AlB7N6Sb2 (Pm)

This crystal was built from AlB7N6P2 (Pm; itself made from BN by substitution) by replacing P by Sb.

How was it computed?
We optimised the atoms and lattice with plane-wave PBE+D3(BJ) in VASP, keeping the symmetry.

Computing times, on virtual CPUs of a shared server
Method | k-points | One run
PBE+D3(BJ) (VASP) | 8×13×2 | 4.3 min on 4 CPUs
One run is the wall time to compute the 16-atom cell from scratch, at fixed geometry with those k-points, plus any analysis of its bands, orbitals and charges, which differs between methods.

An atom moved by 1.3 Å as the cell relaxed, so its bonds may not be those that it was built with. The cell's proportions changed by 22% as it relaxed. A machine-learned potential finds that this structure, once disturbed, distorts and gains at least 150 meV per atom. The density of states is a broadened average over interpolated bands, and can be 20% or more from the value at the Fermi level itself.

What does the calculation predict?
Method | Formation energy (eV/atom) | Volume per atom (Å³) | Density of states within 0.4 eV of E_F (states/eV per atom)
PBE+D3(BJ) | −0.480 | 13.06 | 0.13

It has no band gap in PBE+D3(BJ). Local-orbital optB88-vdW in the program CP2K disagrees on the volume per atom, giving 14.07 Å³.

Where are the atoms?
The crystal is monoclinic (Pm). Its primitive cell in POSCAR format:
AlB7N6Sb2
1.0
4.0984 0 1.0907
0 2.5988 0
3.009 0 20.4129
B N Al Sb
7 6 1 2
Direct
0.5125 0.5 0.8854
0.117 0.5 0.4121
0.6682 0 0.39
0.8393 0.5 0.2287
0.3391 0 0.2291
0.5497 0.5 0.0551
0.0494 0 0.0552
0.5107 0 0.8865
0.3197 0 0.3983
0.5015 0.5 0.229
0.0022 0 0.2286
0.2112 0.5 0.0556
0.7126 0 0.0548
0.9894 0 0.6326
0.3157 0.5 0.728
0.6952 0.5 0.531